Relaxed structures from a DFT study of interstitial C in WO3 (P21/c)

They can include metastable forms and reference structures, such as a clean host or a free molecule. Learned potentials proposed many of the starting structures, and made any amorphous part.

A periodic cell (CO48W16, charge +2), relaxed in r2SCAN:
65
Lattice="0 -10.3897 0 10.5708 0 0.0118 5.0934 -5.1948 7.7434" pbc="T T T"
O 1.478 -3.579 0.017
O 4.157 -6.794 0.051
O 4.005 -1.649 0.062
O 9.354 -1.58 0.075
O 9.011 -6.936 0.156
O 7.502 -5.279 1.438
O 2.353 -10.687 1.638
W 6.563 -9.322 1.643
W 6.376 -3.759 1.64
O 7.624 -10.749 1.657
O 4.899 -10.086 1.662
W 1.292 -9.218 1.686
O 2.587 -5.413 1.674
O 10.592 -5.174 1.67
W 1.603 -3.922 1.717
O 10.308 -10.145 1.795
O 4.986 -4.884 1.78
C 10.446 -6.385 1.991
O 3.038 -8.141 2.061
O 8.105 -2.864 2.091
O 5.75 -7.5 2.16
O 11.291 -7.286 2.202
W 4.09 -6.693 2.183
W 8.448 -6.635 2.207
O 10.806 -2.484 2.172
W 9.29 -1.49 2.182
W 3.946 -11.611 2.29
O 2.953 -2.807 2.304
O 5.512 -2.183 2.299
O 8.159 -8.39 2.379
O 11.886 -9.349 3.796
O 8.721 -6.125 3.85
O 11.835 -4.282 3.791
O 6.513 -4.137 3.808
O 9.163 -11.485 3.885
O 6.38 -9.557 3.858
O 3.941 -6.344 3.894
O 3.822 -11.218 3.979
O 10.162 -7.96 5.397
O 12.885 -12.836 5.535
W 11.671 -8.944 5.504
W 11.802 -3.909 5.517
W 6.404 -3.771 5.527
O 10.246 -13.235 5.576
O 4.899 -13.148 5.577
O 7.63 -12.845 5.638
W 6.476 -9.14 5.561
O 7.572 -7.7 5.559
O 12.877 -7.618 5.632
O 4.918 -8.079 5.663
O 10.615 -10.552 5.958
O 7.916 -10.325 6.029
O 5.33 -5.388 5.98
O 10.552 -5.416 5.964
O 13.222 -5.094 5.999
W 9.206 -11.693 6.06
W 14.484 -6.499 6.079
W 9.04 -6.419 6.106
O 7.864 -5.064 6.133
W 14.302 -11.599 6.203
O 13.149 -10.226 6.181
O 5.258 -10.616 6.253
O 11.745 -14.067 7.697
O 6.337 -13.985 7.735
O 11.453 -8.604 7.672

A periodic cell (CO48W16, charge +4), relaxed in r2SCAN:
65
Lattice="0 -10.3897 0 10.5708 0 0.0118 5.0934 -5.1948 7.7434" pbc="T T T"
O 4.023 -6.757 0.05
O 4.076 -1.615 0.09
O 9.328 -1.553 0.066
C 10.632 -7.649 0.47
O 2.383 -10.652 1.556
O 7.652 -5.405 1.574
O 5.003 -10.148 1.719
W 6.472 -9.075 1.693
W 1.165 -3.891 1.688
W 6.487 -3.898 1.75
O 7.707 -10.555 1.772
O 10.331 -10.136 1.798
O 10.712 -7.526 1.786
O 2.441 -5.353 1.751
O 10.285 -5.002 1.751
O 5.04 -4.926 1.783
W 3.976 -1.42 2.024
W 11.909 -9.345 2.1
O 2.742 -8.016 2.088
O 5.469 -7.528 2.103
O 2.862 -2.795 2.133
O 8.119 -2.846 2.132
O 10.788 -2.353 2.115
W 9.114 -11.717 2.185
O 8.121 -7.938 2.152
W 3.827 -6.529 2.175
W 9.005 -6.39 2.258
O 5.537 -2.317 2.3
O 3.727 -11.235 3.821
O 6.572 -9.316 3.826
O 6.655 -4.248 3.787
O 11.858 -4.145 3.835
O 9.187 -11.438 3.911
O 11.875 -9.417 3.888
O 3.86 -6.279 3.907
O 9.066 -6.095 3.97
O 4.916 -13.177 5.298
W 6.406 -3.754 5.464
O 10.245 -13.232 5.64
O 7.581 -12.776 5.619
W 3.827 -11.469 5.645
W 6.678 -9.084 5.561
O 4.965 -8.028 5.645
O 10.194 -7.965 5.568
O 7.614 -7.512 5.632
W 11.94 -3.917 5.575
O 12.928 -12.768 5.655
O 12.881 -7.612 5.656
W 11.662 -8.916 5.79
O 5.378 -10.606 5.883
O 10.679 -10.58 6.039
O 8.029 -10.195 5.975
O 10.611 -5.385 5.989
O 5.392 -5.345 6.019
O 13.275 -5.053 5.994
W 9.271 -11.776 6.056
W 4.023 -6.553 6.063
W 9.056 -6.276 6.102
O 13.288 -10.189 6.179
O 7.932 -4.91 6.256
O 11.709 -14.031 7.709
O 6.011 -13.664 7.725
O 14.776 -12.179 7.68
O 6.405 -8.858 7.7
O 11.612 -8.705 7.738

A periodic cell (CO48W16), relaxed in r2SCAN:
65
Lattice="0 -10.3897 0 10.5708 0 0.0118 5.0934 -5.1948 7.7434" pbc="T T T"
O 3.995 -6.812 0.026
O 4.042 -1.663 0.022
O 9.27 -1.58 0.044
O 9.341 -6.866 0.08
O 7.692 -5.262 1.541
O 2.434 -10.629 1.553
W 1.276 -9.222 1.61
W 6.495 -9.187 1.64
W 1.232 -3.984 1.637
W 6.432 -3.841 1.643
O 7.668 -10.612 1.708
O 4.987 -10.205 1.702
O 2.437 -5.4 1.691
O 5.019 -4.99 1.716
O 10.312 -5.035 1.708
O 10.272 -10.13 1.763
O 2.842 -8.072 2.057
O 8.094 -8.049 2.107
O 5.492 -7.602 2.112
W 8.946 -6.46 2.136
O 2.773 -2.811 2.132
O 8.039 -2.791 2.136
O 10.713 -2.402 2.109
W 3.866 -11.756 2.211
W 9.187 -11.756 2.189
W 3.911 -6.585 2.167
O 5.458 -2.33 2.25
C 11.03 -7.313 2.585
O 11.575 -6.762 3.479
O 11.853 -9.485 3.819
O 6.501 -9.415 3.799
O 6.537 -4.248 3.806
O 11.799 -4.135 3.792
O 3.764 -11.355 3.914
O 9.158 -11.42 3.914
O 3.887 -6.275 3.897
O 8.934 -6.167 3.861
O 4.884 -13.229 5.482
W 6.482 -9.07 5.521
W 11.708 -9.037 5.518
O 10.173 -8.046 5.473
W 11.761 -3.864 5.522
W 6.424 -3.823 5.507
O 10.182 -13.246 5.578
O 7.58 -12.823 5.559
O 12.87 -12.819 5.617
O 4.912 -8.055 5.588
O 12.898 -7.684 5.625
O 7.579 -7.629 5.57
O 10.607 -5.443 5.933
W 9.154 -11.676 6.048
O 5.337 -10.644 5.991
O 10.637 -10.626 6.028
O 7.943 -10.257 5.999
O 5.342 -5.417 6.011
O 13.211 -5.085 5.958
W 14.392 -11.633 6.102
W 14.441 -6.483 6.056
W 9.095 -6.436 6.065
O 7.925 -5.044 6.106
O 13.216 -10.259 6.152
O 11.655 -14.063 7.654
O 6.294 -13.906 7.677
O 6.39 -8.846 7.656
O 11.535 -8.703 7.67

A periodic cell (CO48W16, charge +1, atomic moments summing to 0.9 μB), relaxed in r2SCAN:
65
Lattice="0 -10.3897 0 10.5708 0 0.0118 5.0934 -5.1948 7.7434" pbc="T T T"
O 3.997 -6.806 0.031
O 4.058 -1.64 0.032
O 9.283 -1.579 0.046
O 9.36 -6.852 0.091
O 2.392 -10.661 1.545
O 7.598 -5.334 1.537
W 1.274 -9.249 1.621
W 6.514 -9.211 1.645
W 1.24 -4.005 1.637
O 7.673 -10.623 1.706
O 4.968 -10.166 1.715
O 2.429 -5.407 1.687
O 10.293 -5.017 1.708
O 4.99 -4.947 1.719
W 6.394 -3.813 1.659
O 10.266 -10.131 1.764
O 2.852 -8.085 2.058
O 8.109 -8.034 2.099
O 5.521 -7.562 2.109
W 8.906 -6.423 2.113
O 2.803 -2.817 2.124
O 8.068 -2.834 2.114
O 10.758 -2.383 2.112
W 9.203 -11.796 2.181
W 3.856 -11.747 2.205
W 3.939 -6.618 2.156
O 5.479 -2.293 2.259
C 11.033 -7.319 2.619
O 11.554 -6.761 3.494
O 11.851 -9.478 3.814
O 6.509 -9.4 3.79
O 8.924 -6.143 3.842
O 6.531 -4.238 3.794
O 11.805 -4.134 3.787
O 9.155 -11.445 3.901
O 3.752 -11.349 3.904
O 3.875 -6.287 3.879
O 4.89 -13.222 5.494
W 6.486 -9.064 5.514
W 11.708 -9.045 5.526
O 10.182 -8.043 5.485
W 11.766 -3.861 5.52
W 6.423 -3.825 5.499
O 10.189 -13.245 5.582
O 7.583 -12.832 5.568
O 12.88 -12.825 5.622
O 4.919 -8.05 5.582
O 12.898 -7.691 5.624
O 7.59 -7.63 5.57
O 10.606 -5.439 5.921
W 9.15 -11.679 6.05
O 5.338 -10.636 5.982
O 10.634 -10.626 6.024
O 7.944 -10.263 5.991
O 5.336 -5.413 6
O 13.21 -5.093 5.96
W 14.399 -11.627 6.11
W 14.44 -6.484 6.057
W 9.096 -6.428 6.069
O 7.917 -5.046 6.109
O 13.211 -10.264 6.154
O 11.662 -14.076 7.664
O 6.294 -13.922 7.696
O 6.395 -8.846 7.663
O 11.536 -8.694 7.688

A periodic cell (CO48W16, charge +3, atomic moments summing to 0.9 μB), relaxed in r2SCAN:
65
Lattice="0 -10.3897 0 10.5708 0 0.0118 5.0934 -5.1948 7.7434" pbc="T T T"
O 1.227 -8.836 0.012
O 1.531 -3.517 0.011
O 4.129 -6.764 0.068
O 4.022 -1.644 0.052
O 9.345 -1.558 0.082
O 9.097 -6.93 0.205
O 7.381 -5.392 1.484
O 2.326 -10.774 1.62
O 4.867 -10.054 1.639
O 10.559 -5.135 1.567
O 7.608 -10.739 1.698
W 1.312 -9.303 1.696
W 6.559 -9.299 1.663
O 2.501 -5.413 1.698
W 1.636 -3.828 1.722
W 6.338 -3.767 1.668
O 10.293 -10.167 1.83
O 4.934 -4.87 1.82
C 10.57 -6.315 1.902
O 8.099 -2.918 2.049
O 2.963 -8.149 2.051
W 8.487 -6.626 2.143
O 5.645 -7.533 2.173
O 11.271 -7.26 2.234
W 4.025 -6.685 2.187
O 10.795 -2.49 2.159
W 9.25 -1.512 2.176
W 3.984 -11.569 2.287
O 3.025 -2.818 2.303
O 5.538 -2.157 2.29
O 8.101 -8.338 2.427
O 11.891 -9.353 3.793
O 8.883 -6.078 3.754
O 11.818 -4.246 3.78
O 6.513 -4.121 3.809
O 9.131 -11.545 3.885
O 6.355 -9.555 3.856
O 3.879 -6.361 3.903
O 3.845 -11.209 3.979
O 10.175 -7.962 5.407
W 6.527 -9.121 5.548
W 11.672 -8.963 5.514
O 7.603 -7.675 5.484
W 11.832 -3.914 5.512
W 6.407 -3.783 5.53
O 10.249 -13.239 5.622
O 4.901 -13.147 5.598
O 12.902 -12.834 5.559
O 7.62 -12.848 5.676
O 4.936 -8.071 5.687
O 12.878 -7.641 5.662
O 10.61 -10.565 5.94
O 7.918 -10.313 6.008
O 5.322 -5.39 5.965
O 10.575 -5.406 5.982
O 13.218 -5.097 5.987
W 9.213 -11.72 6.072
W 14.495 -6.523 6.081
W 9.071 -6.411 6.1
O 7.873 -5.072 6.088
W 14.339 -11.594 6.197
O 5.268 -10.603 6.244
O 13.158 -10.248 6.183
O 11.773 -14.045 7.725
O 11.436 -8.665 7.693

A periodic cell (CO48W16, charge +4), relaxed in r2SCAN:
65
Lattice="0 -10.3897 0 10.5708 0 0.0118 5.0934 -5.1948 7.7434" pbc="T T T"
O 1.404 -8.705 0.018
O 9.201 -6.766 0.064
O 3.898 -1.553 0.056
O 9.103 -1.638 0.096
O 5.049 -4.989 1.368
W 6.454 -3.938 1.597
O 5.058 -10.185 1.673
O 10.314 -10.192 1.651
W 6.5 -9.109 1.673
O 10.352 -4.999 1.674
W 1.206 -3.907 1.678
O 2.438 -10.468 1.801
O 7.731 -10.53 1.82
W 3.843 -6.615 1.776
O 2.486 -5.296 1.817
O 7.722 -5.282 1.784
W 11.717 -9.175 1.953
O 5.448 -7.514 2.053
O 5.449 -2.406 2.144
O 10.68 -2.357 2.129
W 9.095 -11.79 2.228
W 3.901 -11.732 2.234
O 8.043 -7.933 2.243
O 10.744 -7.569 2.157
W 9.145 -6.515 2.235
O 2.738 -2.709 2.24
O 2.779 -7.925 2.31
O 8.002 -2.775 2.392
O 4.251 -5.933 3.798
O 3.949 -11.362 3.943
O 11.651 -9.456 3.883
O 6.398 -9.329 3.853
O 9.213 -6.166 3.947
O 6.07 -4.5 3.85
O 11.708 -4.149 3.853
O 9.262 -11.3 3.968
C 5.204 -5.283 4.32
O 7.557 -12.735 5.43
O 12.804 -7.553 5.426
O 12.875 -12.759 5.546
O 7.577 -7.573 5.54
O 10.165 -13.166 5.646
W 11.733 -9.108 5.648
W 6.444 -8.96 5.557
W 11.76 -3.772 5.557
O 4.921 -13.218 5.664
O 10.197 -8.023 5.67
O 4.856 -7.949 5.667
O 5.266 -5.408 5.659
W 9.144 -11.564 5.886
W 6.572 -14.075 5.989
O 7.944 -10.201 5.995
O 13.216 -10.175 5.982
O 7.868 -5.005 5.961
O 13.235 -5.018 6.006
W 14.479 -11.648 6.1
O 5.33 -10.55 6.107
W 14.175 -6.581 6.127
W 9.177 -6.447 6.09
O 10.597 -5.361 6.1
O 10.628 -10.585 6.218
O 11.753 -13.984 7.704
O 8.854 -12.095 7.715
O 6.454 -8.76 7.711
O 11.831 -8.662 7.668

A periodic cell (CO120W40, charge +4), relaxed in r2SCAN:
161
Lattice="5.0934 -10.3897 7.7434 -10.3788 -5.1948 -7.7494 5.4774 -10.3897 -7.7316" pbc="T T T"
W -3.628 -14.408 -13.823
O -3.625 -14.588 -11.676
O -1.037 -16.595 -11.561
O -6.298 -11.392 -11.578
W -3.734 -14.207 -9.968
O 0.022 -18.405 -9.932
O -2.581 -18.025 -9.902
O -5.248 -13.206 -9.941
O 0.045 -13.235 -9.93
O -2.563 -12.812 -9.898
W 1.551 -14.199 -9.62
O -4.818 -15.813 -9.478
W -1.059 -11.592 -9.458
W -1.051 -21.993 -9.388
O -2.216 -20.616 -9.4
W -1.097 -16.817 -9.396
O 0.455 -15.824 -9.428
O -2.229 -15.409 -9.42
W -6.326 -11.599 -9.409
O -4.795 -10.606 -9.442
O -7.495 -10.221 -9.434
O -2.194 -10.221 -9.417
O 1.455 -19.128 -7.776
O -3.829 -13.975 -7.779
O 1.478 -13.949 -7.751
O -3.792 -8.787 -7.79
O -1.085 -22.429 -7.69
O -1.136 -17.195 -7.679
O -1.056 -12.058 -7.701
O -6.383 -12.019 -7.704
O 4.221 -12.015 -7.7
O -6.366 -6.823 -7.684
O 2.518 -20.968 -6.072
W 1.278 -19.37 -6.052
O 2.591 -15.836 -6.101
W -3.951 -14.29 -6.065
O -2.673 -10.61 -6.097
O 2.635 -10.634 -6.079
O -0.046 -10.198 -6.064
W -3.838 -9.202 -6.086
W 1.505 -9.219 -6.094
O -7.932 -5.399 -6.077
O -0.097 -20.544 -6.041
O -2.728 -15.77 -6.039
O -0.076 -15.357 -6.006
O 5.194 -15.404 -6.033
W 1.473 -14.461 -5.966
O -5.357 -10.199 -6.045
O 5.232 -10.2 -6.005
O -5.326 -4.989 -6
W -1.133 -11.831 -5.775
O 3.032 -23.553 -5.637
O 0.425 -23.161 -5.553
O 2.975 -18.418 -5.573
O 0.331 -17.89 -5.574
O -2.284 -13.2 -5.625
O 3 -13.224 -5.593
O -4.919 -12.765 -5.56
O -2.26 -8.054 -5.566
O -7.584 -8.027 -5.574
O 3.029 -8.037 -5.575
W -1.12 -22.209 -5.535
W 3.878 -21.962 -5.541
O -2.333 -18.403 -5.537
W 4.158 -17.037 -5.518
W -1.357 -16.899 -5.536
O 0.376 -12.784 -5.511
O 5.68 -12.793 -5.54
W 4.13 -11.804 -5.53
W -6.52 -11.739 -5.547
O -4.892 -7.601 -5.548
O 0.456 -7.623 -5.521
W -1.079 -6.69 -5.523
W -6.448 -6.635 -5.532
O 1.532 -14.689 -3.957
O 1.417 -19.787 -3.925
O -3.811 -14.563 -3.92
O 6.709 -14.638 -3.905
O -1.288 -11.296 -3.909
O -3.841 -9.443 -3.904
O 1.462 -9.444 -3.927
O -3.822 -4.279 -3.862
O 4.038 -21.751 -3.815
O 4.027 -16.585 -3.826
O -1.282 -16.539 -3.825
O -6.525 -11.364 -3.84
O 4.034 -11.422 -3.823
O -1.204 -6.229 -3.832
O -0.146 -13.234 -2.425
W 1.344 -14.243 -2.253
W 1.328 -19.385 -2.213
W 6.658 -19.389 -2.221
O -0.167 -18.383 -2.21
O 5.135 -18.404 -2.184
O -2.762 -18.016 -2.164
O 2.524 -18.018 -2.156
O 7.83 -18.018 -2.191
W -3.932 -14.202 -2.203
W 6.631 -14.23 -2.2
O -5.424 -13.189 -2.218
O 5.114 -13.223 -2.195
W -3.95 -9.012 -2.206
W 1.41 -9.02 -2.224
O -0.143 -8.041 -2.178
O -2.748 -7.654 -2.156
O 2.538 -7.624 -2.186
W 1.353 -3.832 -2.217
O -0.164 -2.827 -2.207
O 2.505 -12.863 -2.118
O -2.718 -12.825 -2.089
W -1.236 -11.543 -2.122
O -2.774 -2.454 -2.131
O -4.989 -15.812 -1.759
O 0.305 -10.667 -1.782
O 5.562 -21.024 -1.722
O 8.167 -20.628 -1.696
O 0.269 -15.787 -1.705
O 5.542 -15.814 -1.694
W 4.054 -11.629 -1.662
O -4.99 -10.623 -1.689
O 2.881 -10.238 -1.67
W -1.219 -6.467 -1.659
O 0.273 -5.422 -1.697
O -2.422 -5.064 -1.682
W -1.277 -16.804 -1.645
W 4.017 -16.811 -1.63
O -2.412 -15.411 -1.641
O 2.836 -15.419 -1.574
O -2.367 -10.244 -1.639
O 6.626 -19.198 -0.055
O -4.006 -14.003 -0.058
O -0.899 -12.256 -0.059
O 6.582 -14.003 -0.031
O 0.932 -13.696 -0.022
O 1.302 -8.82 -0.047
O 1.292 -3.601 -0.04
O 4.025 -17.258 0.065
O 4.023 -12.027 0.051
O -1.267 -6.848 0.052
C 0.069 -12.897 0.475
O 2.413 -15.903 1.647
O 7.703 -15.825 1.676
O 4.998 -15.421 1.697
W 6.539 -14.458 1.665
O 2.405 -10.63 1.653
O -0.286 -10.222 1.681
O 4.991 -10.199 1.732
W 1.284 -9.223 1.659
O 2.399 -5.412 1.689
W 1.212 -3.985 1.665
O 0.148 -12.77 1.781
W 1.351 -14.59 2.118
O 2.728 -13.232 2.083
O 5.435 -12.831 2.198
W 3.946 -11.827 2.183
O 2.787 -8.018 2.168
O 0.195 -7.623 2.213
O 6.514 -14.642 3.823
O 1.226 -9.447 3.808
O 3.818 -11.454 3.891
W 3.866 -11.609 6.068

A periodic cell (CO48W16, charge +4), relaxed in r2SCAN:
65
Lattice="0 -10.3897 0 10.5708 0 0.0118 5.0934 -5.1948 7.7434" pbc="T T T"
O 1.404 -3.529 0.039
O 4.034 -6.756 0.096
O 9.215 -6.825 0.127
O 4.025 -1.593 0.063
O 9.317 -1.554 0.078
O 2.315 -10.778 1.664
O 7.567 -10.657 1.654
O 4.901 -10.033 1.656
W 1.285 -9.309 1.678
W 6.535 -9.145 1.667
O 2.088 -5.687 1.704
O 7.548 -5.446 1.713
O 10.544 -5.207 1.689
W 6.352 -3.876 1.702
O 10.238 -10.109 1.774
C 11.449 -6.119 1.805
O 4.882 -4.916 1.752
W 1.391 -3.558 1.777
O 2.914 -8.152 2.103
O 11 -7.299 2.06
W 8.874 -6.548 2.142
O 8.096 -2.861 2.094
W 9.045 -11.731 2.16
W 4.014 -11.593 2.185
W 3.998 -6.711 2.183
O 2.993 -2.878 2.202
O 10.783 -2.294 2.177
O 5.535 -2.241 2.186
O 8.144 -8.164 2.272
O 5.597 -7.523 2.254
O 6.446 -9.47 3.809
O 11.808 -9.329 3.77
O 9.128 -6.185 3.825
O 6.489 -4.155 3.791
O 11.801 -4.197 3.753
O 9.059 -11.42 3.873
O 3.896 -11.301 3.893
O 3.805 -6.26 3.863
O 12.899 -12.82 5.545
W 6.448 -9.014 5.511
W 11.716 -8.997 5.513
O 10.196 -8.006 5.538
O 7.61 -7.642 5.526
W 6.439 -3.805 5.523
W 11.745 -3.81 5.498
O 4.919 -13.177 5.592
O 10.218 -13.209 5.573
O 7.613 -12.829 5.623
O 4.918 -8.023 5.593
O 12.877 -7.632 5.632
O 10.62 -10.601 5.961
O 5.332 -5.398 5.967
O 10.627 -5.391 6.009
O 7.928 -5.062 6.018
O 13.213 -5.042 6.034
W 9.125 -11.61 6.094
W 14.406 -11.598 6.13
O 5.325 -10.584 6.129
O 7.93 -10.251 6.058
O 13.206 -10.249 6.062
W 9.13 -6.408 6.084
W 14.415 -6.413 6.09
O 6.394 -14.064 7.725
O 11.706 -13.939 7.723
O 11.573 -8.816 7.728

A periodic cell (CO48W16, charge +4), relaxed in HSE06:
65
Lattice="0 -10.3897 0 10.5708 0 0.0118 5.0934 -5.1948 7.7434" pbc="T T T"
O 4.016 -6.672 0.047
O 4.105 -1.583 0.092
O 9.316 -1.468 0.062
C 10.618 -7.665 0.477
O 2.421 -10.615 1.563
O 7.684 -5.364 1.595
W 6.459 -9.06 1.69
W 1.152 -3.886 1.688
W 6.481 -3.899 1.738
O 7.734 -10.522 1.839
O 5.038 -10.175 1.757
O 10.372 -10.166 1.844
O 10.678 -7.556 1.775
O 2.469 -5.327 1.826
O 5.069 -4.95 1.835
O 10.318 -5.049 1.78
O 2.719 -7.99 2.033
O 5.448 -7.546 2.042
W 3.974 -1.422 2.029
W 11.922 -9.337 2.101
O 8.102 -7.907 2.108
O 2.835 -2.764 2.095
O 8.087 -2.812 2.076
O 10.754 -2.387 2.053
W 9.092 -11.703 2.184
W 3.812 -6.522 2.177
W 9 -6.382 2.266
O 5.508 -2.346 2.292
O 3.71 -11.276 3.821
O 6.557 -9.237 3.83
O 6.689 -4.208 3.793
O 11.823 -4.08 3.838
O 9.196 -11.515 3.907
O 11.915 -9.376 3.881
O 3.877 -6.361 3.904
O 9.024 -6.12 3.968
O 4.959 -13.147 5.287
W 6.417 -3.751 5.458
W 3.83 -11.482 5.642
W 6.671 -9.076 5.557
O 10.245 -7.927 5.563
W 11.933 -3.913 5.569
O 10.282 -13.196 5.705
O 7.618 -12.817 5.668
O 12.97 -12.816 5.682
O 5.007 -7.993 5.714
O 12.926 -7.665 5.709
O 7.657 -7.554 5.678
O 5.344 -10.573 5.849
W 11.666 -8.919 5.78
O 7.991 -10.235 5.913
O 13.233 -5.101 5.923
O 10.647 -10.544 5.985
O 10.569 -5.351 5.954
O 5.355 -5.307 5.98
W 9.267 -11.761 6.061
W 4.02 -6.535 6.07
W 9.053 -6.273 6.114
O 13.258 -10.246 6.167
O 7.894 -4.953 6.255
O 11.73 -14.098 7.714
O 5.98 -13.672 7.741
O 14.801 -12.187 7.673
O 6.425 -8.932 7.712
O 11.572 -8.749 7.735

A periodic cell (CO48W16, charge +3, net moment 1 μB), relaxed in HSE06:
65
Lattice="0 -10.3897 0 10.5708 0 0.0118 5.0934 -5.1948 7.7434" pbc="T T T"
O 4.06 -1.573 0.046
O 4.007 -6.687 0.053
O 9.301 -1.477 0.064
C 10.635 -7.675 0.485
O 2.389 -10.616 1.618
O 7.69 -5.398 1.562
O 5.024 -10.161 1.73
W 6.446 -9.048 1.688
W 1.145 -3.869 1.684
O 7.704 -10.559 1.836
O 10.338 -10.156 1.847
O 10.713 -7.561 1.776
O 2.46 -5.344 1.82
O 10.331 -5.05 1.759
O 5.067 -4.965 1.838
W 6.463 -3.889 1.853
O 5.456 -7.548 2.041
O 10.759 -2.378 2.045
W 3.946 -1.409 1.974
O 2.719 -8.004 2.061
O 8.122 -7.951 2.108
O 2.833 -2.779 2.077
O 8.12 -2.839 2.103
W 9.07 -11.696 2.19
W 11.891 -9.335 2.17
W 3.786 -6.523 2.173
W 8.99 -6.394 2.22
O 5.51 -2.334 2.193
O 3.768 -11.311 3.829
O 6.529 -9.271 3.823
O 6.662 -4.188 3.809
O 11.824 -4.072 3.831
O 9.188 -11.514 3.914
O 11.878 -9.368 3.917
O 3.889 -6.344 3.897
O 9.031 -6.118 3.927
O 4.956 -13.158 5.32
W 6.663 -9.083 5.547
W 6.436 -3.76 5.51
W 3.854 -11.497 5.62
O 10.228 -7.93 5.601
O 7.639 -7.566 5.62
W 11.931 -3.902 5.563
O 10.274 -13.199 5.705
O 7.612 -12.812 5.681
O 12.962 -12.81 5.684
O 4.999 -7.993 5.712
O 12.93 -7.637 5.696
O 5.352 -10.571 5.895
O 7.99 -10.234 5.916
W 11.699 -8.902 5.928
O 10.583 -5.347 5.943
O 13.238 -5.084 5.921
O 10.639 -10.553 6.008
O 5.347 -5.315 6.002
W 9.277 -11.745 6.068
O 13.25 -10.243 6.114
W 4.008 -6.535 6.071
W 9.093 -6.318 6.053
O 7.896 -4.977 6.175
O 11.734 -14.091 7.713
O 5.994 -13.677 7.727
O 14.798 -12.202 7.695
O 6.435 -8.912 7.708
O 11.621 -8.742 7.75

A periodic cell (CO48W16, charge +2), relaxed in HSE06:
65
Lattice="0 -10.3897 0 10.5708 0 0.0118 5.0934 -5.1948 7.7434" pbc="T T T"
O 1.237 -8.841 0.004
O 4.134 -6.735 0.041
O 1.505 -3.639 0.022
O 4.004 -1.595 0.051
O 9.336 -1.509 0.068
O 9.023 -6.886 0.162
O 7.526 -5.266 1.507
W 6.574 -9.314 1.646
W 6.357 -3.761 1.643
O 2.363 -10.669 1.688
O 7.633 -10.729 1.72
O 4.912 -10.087 1.704
W 1.278 -9.223 1.692
O 2.607 -5.399 1.745
O 10.621 -5.196 1.702
W 1.614 -3.918 1.721
O 10.321 -10.152 1.827
O 5.016 -4.911 1.798
O 3.028 -8.13 2.022
C 10.468 -6.396 1.989
O 5.72 -7.524 2.101
O 8.082 -2.847 2.054
O 10.778 -2.513 2.102
O 11.299 -7.299 2.156
W 4.077 -6.705 2.179
W 8.46 -6.621 2.209
O 5.485 -2.204 2.245
W 9.278 -1.512 2.172
W 3.941 -11.583 2.283
O 8.131 -8.355 2.342
O 2.936 -2.777 2.257
O 11.872 -9.295 3.798
O 8.742 -6.158 3.85
O 11.813 -4.211 3.79
O 6.5 -4.087 3.818
O 9.18 -11.552 3.871
O 6.364 -9.492 3.869
O 3.956 -6.411 3.889
O 3.84 -11.26 3.97
O 10.206 -7.913 5.438
W 11.676 -8.948 5.508
W 11.807 -3.906 5.514
W 6.411 -3.772 5.528
O 10.294 -13.193 5.627
O 4.943 -13.105 5.629
O 12.936 -12.887 5.571
W 6.484 -9.135 5.566
O 7.62 -7.744 5.589
O 7.674 -12.899 5.672
O 4.963 -8.035 5.719
O 12.919 -7.678 5.674
O 10.563 -10.512 5.919
O 10.506 -5.365 5.939
O 13.169 -5.151 5.939
O 7.869 -10.377 5.975
O 5.273 -5.342 5.95
W 9.201 -11.691 6.06
O 13.106 -10.28 6.124
W 14.482 -6.497 6.078
W 9.041 -6.41 6.1
O 7.808 -5.11 6.088
W 14.308 -11.598 6.208
O 5.217 -10.572 6.23
O 11.764 -14.129 7.703
O 11.451 -8.663 7.679

A periodic cell (CO48W16), relaxed in HSE06:
65
Lattice="0 -10.3897 0 10.5708 0 0.0118 5.0934 -5.1948 7.7434" pbc="T T T"
O 3.976 -6.747 0.02
O 4.042 -1.62 0.01
O 9.253 -1.506 0.038
O 9.36 -6.826 0.079
O 2.476 -10.586 1.612
W 1.26 -9.218 1.617
W 6.489 -9.191 1.639
O 7.713 -5.233 1.59
W 1.229 -3.993 1.639
W 6.41 -3.846 1.638
O 5.028 -10.24 1.739
O 10.337 -5.053 1.721
O 5.046 -5.019 1.736
O 7.711 -10.565 1.772
O 10.3 -10.149 1.797
O 2.463 -5.374 1.753
O 2.82 -8.041 2.026
O 10.683 -2.427 2.047
O 8.071 -8.003 2.058
O 5.468 -7.631 2.053
W 8.947 -6.451 2.139
O 2.741 -2.782 2.103
O 8.005 -2.753 2.097
W 3.84 -11.753 2.208
W 9.175 -11.771 2.187
W 3.9 -6.594 2.167
O 5.423 -2.369 2.198
C 11.042 -7.312 2.582
O 11.591 -6.757 3.444
O 11.86 -9.453 3.828
O 6.477 -9.345 3.806
O 6.529 -4.201 3.807
O 11.772 -4.079 3.8
O 9.182 -11.49 3.907
O 3.763 -11.415 3.91
O 3.911 -6.338 3.889
O 8.938 -6.211 3.859
O 4.933 -13.19 5.522
W 6.466 -9.056 5.521
W 11.719 -9.038 5.521
O 10.221 -8.004 5.494
W 11.747 -3.854 5.522
W 6.436 -3.827 5.504
O 10.223 -13.207 5.627
O 7.629 -12.878 5.591
O 4.95 -8.015 5.643
O 7.622 -7.68 5.606
O 12.916 -12.878 5.66
O 12.94 -7.73 5.654
O 7.902 -10.305 5.941
O 10.565 -5.403 5.909
O 13.171 -5.131 5.908
O 5.297 -10.604 5.961
O 10.597 -10.588 5.998
O 5.299 -5.379 5.979
W 9.141 -11.655 6.051
W 14.399 -11.639 6.107
O 13.178 -10.314 6.115
W 14.424 -6.46 6.059
W 9.098 -6.44 6.058
O 7.878 -5.093 6.069
O 11.665 -14.138 7.659
O 6.292 -13.942 7.69
O 6.419 -8.913 7.666
O 11.534 -8.753 7.671
